EuMnSiO4 (P212121)

The starting structure is that of SrPbGeO4 (P212121), with Sr replaced by Eu, Pb replaced by Mn, and Ge replaced by Si.

Method
VASP relaxed the atoms and the lattice in PBE+U, with PBE PAW potentials (O, Si, Mn_pv, Eu), a 520 eV cutoff, Gaussian smearing of 0.05 eV, U = 3.9 eV on Mn d, U = 6 eV on Eu f and 4×4×2 k-points along the computed cell's own vectors. The spins are collinear and spin–orbit coupling is left out, so no moment has an orbital part. An atom's moment is the part within a sphere round it, so the atoms' moments needn't add up to the cell's. In a test, such moments on V to Ni lay typically 0.2 to 0.4 μB from measured ordered moments. In a test, a search of spin orders like the one below ended with antiparallel spins for three in four known antiferromagnets, and with parallel ones for seven in eight ferromagnets.

Computing times, on virtual CPUs of a shared server
Method | k-points | Work | Runs | Total CPU time
PBE+U (VASP) | 4×4×2 | 1 cell of 28 atoms, relaxed | 7 | 17 h
A total includes any relaxation, mostly from another method's geometry, and further runs for band edges, spin states, other properties or references, whose cells and meshes can differ.

The atoms moved far, or the cell changed much in shape, as it relaxed. So its bonds may not be those of the starting structure. The PBE+U formation energy is against the pure elements, each relaxed by the same method but with no U on Mn. It includes the fitted corrections of Wang et al. (2021) that the Materials Project uses: −0.687 eV for each O and −1.668 eV for each Mn. In a test on known compounds, such values lay typically 0.05 eV per atom from measured enthalpies, and over 0.18 in one case of ten. It doesn't show whether the crystal is stable against other compounds.

Results
Net spin moment of the 28-atom cell: PBE+U gives 0.00 μB
Formation energy: PBE+U gives −2.959 eV/atom
Volume: PBE+U gives 14.16 Å³ per atom

In PBE+U the state given has antiparallel spins that cancel, and a gap at the computed k-points. Its spins started with sizes of 5 μB on Mn and 7 μB on Eu. The crystal was first relaxed from a start with parallel spins, and two other patterns of signs were then tried at that geometry. The lower lay 13 meV per atom of Eu or Mn below the first state, so it was relaxed in its turn and is the one given. The first had parallel spins, with a net moment of 48.00 μB for this cell. An order that wasn't tried may lie lower. The relaxation kept the symmetry of the atoms and their starting spins. Any distortions of under 0.02 Å were then averaged out.

Structure
The crystal is orthorhombic (P212121). Its 28-atom cell in extended XYZ format, in Å:
28
Lattice="5.7161 0 0 0 6.4451 0 0 0 10.7595" pbc="T T T"
O 2.352 0.688 0.345
O 5.21 2.534 10.415
O 0.506 5.757 5.724
O 3.364 3.911 5.035
O 4.293 6.181 2.041
O 1.435 3.487 8.718
O 4.281 0.265 7.421
O 1.423 2.958 3.339
O 2.599 4.515 0.679
O 5.457 5.153 10.081
O 0.259 1.93 6.058
O 3.117 1.292 4.701
O 1.672 5.99 2.713
O 4.53 3.678 8.047
O 1.186 0.455 8.092
O 4.044 2.767 2.667
Si 2.787 5.952 1.488
Si 5.645 3.715 9.271
Si 0.071 0.493 6.868
Si 2.929 2.73 3.891
Mn 2.445 5.764 4.664
Mn 5.303 3.903 6.096
Mn 0.413 0.681 10.043
Mn 3.271 2.542 0.716
Eu 2.964 5.385 9.039
Eu 0.106 4.283 1.72
Eu 5.61 1.06 3.659
Eu 2.752 2.162 7.1

Spin moments in μB, in the same order of atoms:
PBE+U: 0.02 −0.02 0.02 −0.02 0.00 0.00 0.00 0.00 −0.02 0.02 −0.02 0.02 0.02 −0.02 0.02 −0.02 0.00 0.00 0.00 0.00 4.60 −4.60 4.60 −4.60 −6.72 6.72 −6.72 6.72